Crystal record: Li6Mn2O7 (C2/m)

The starting structure is that of Li6Ti2O7 (C2), with Ti replaced by Mn.

VASP relaxed the atoms and the lattice in PBE+U, with PBE PAW potentials (Li_sv, O, Mn_pv), a 520 eV cutoff, Gaussian smearing of 0.05 eV, U = 3.9 eV on Mn d and 5×5×5 k-points along the computed cell's own vectors. r2SCAN was run once at that geometry, with no U, from the same starting spins. The spins are collinear and spin–orbit coupling is left out, so no moment has an orbital part. An atom's moment is the part within a sphere round it, so the atoms' moments needn't add up to the cell's. In a test, such moments on V to Ni lay typically 0.2 to 0.4 μB from measured ordered moments. In a test, a search of spin orders like the one below ended with antiparallel spins for three in four known antiferromagnets, and with parallel ones for seven in eight ferromagnets.

Computing times, on virtual CPUs of a shared server
Method | k-points | Work | Runs | Total CPU time
PBE+U (VASP) | 5×5×5 | 1 cell of 15 atoms, relaxed | 5 | 24 min
r2SCAN (VASP) | 5×5×5 | 1 cell of 15 atoms, fixed geometry | 1 | 19 min
A total includes any relaxation, mostly from another method's geometry, and further runs for band edges, spin states, other properties or references, whose cells and meshes can differ.

The PBE+U formation energy is against the pure elements, each relaxed by the same method but with no U on Mn. It includes the fitted corrections of Wang et al. (2021) that the Materials Project uses: −0.687 eV for each O and −1.668 eV for each Mn. In a test on known compounds, such values lay typically 0.05 eV per atom from measured enthalpies, and over 0.18 in one case of ten. It doesn't show whether the crystal is stable against other compounds.

The crystal is monoclinic (C2/m). Its 15-atom cell in fractional coordinates:
a, b, c = 5.663, 5.663, 5.027 Å; α, β, γ = 108.27°, 108.27°, 61.24°
Li 0.9215 0.3506 0.2697
Li 0.37 0.9021 0.2697
Li 0.6445 0.6251 0.6979
Li 0.3749 0.3555 0.3021
Li 0.0979 0.63 0.7303
Li 0.6494 0.0785 0.7303
O 0.0097 0.9903 0
O 0.7867 0.2133 0.5
O 0.7544 0.735 0.4432
O 0.5097 0.9903 0
O 0.0097 0.4903 0
O 0.265 0.2456 0.5568
O 0.2327 0.7673 0.5
Mn 0.1412 0.1218 0.7622
Mn 0.8782 0.8588 0.2378

Spin moments in μB, in the same order of atoms:
PBE+U: 0.00 0.00 0.00 0.00 0.00 0.00 0.00 0.00 0.02 0.00 0.00 −0.02 0.00 3.05 −3.05
r2SCAN: 0.00 0.00 0.00 0.00 0.00 0.00 0.00 0.00 −0.03 0.00 0.00 0.03 0.00 2.82 −2.82

Net spin moment of the 15-atom cell: PBE+U gives 0.00 μB, r2SCAN gives 0.00 μB
Formation energy: PBE+U gives −2.122 eV/atom
Volume: PBE+U gives 8.77 Å³ per atom

In PBE+U the state given has antiparallel spins that cancel, and a gap at the computed k-points. Its spins started with sizes of 5 μB on Mn. The crystal was first relaxed from a start with parallel spins, and one other pattern of signs was then tried at that geometry. That lay 12 meV per atom of Mn below the first state, so it was relaxed in its turn and is the one given. The first had parallel spins, with a net moment of 6.00 μB for this cell. An order that wasn't tried may lie lower. The relaxation kept the symmetry of the atoms and their starting spins. Any distortions of under 0.02 Å were then averaged out. The crystal started in the space group C2 and ended in C2/m. That change may belong to this one state at 0 K, and need not be seen in a sample.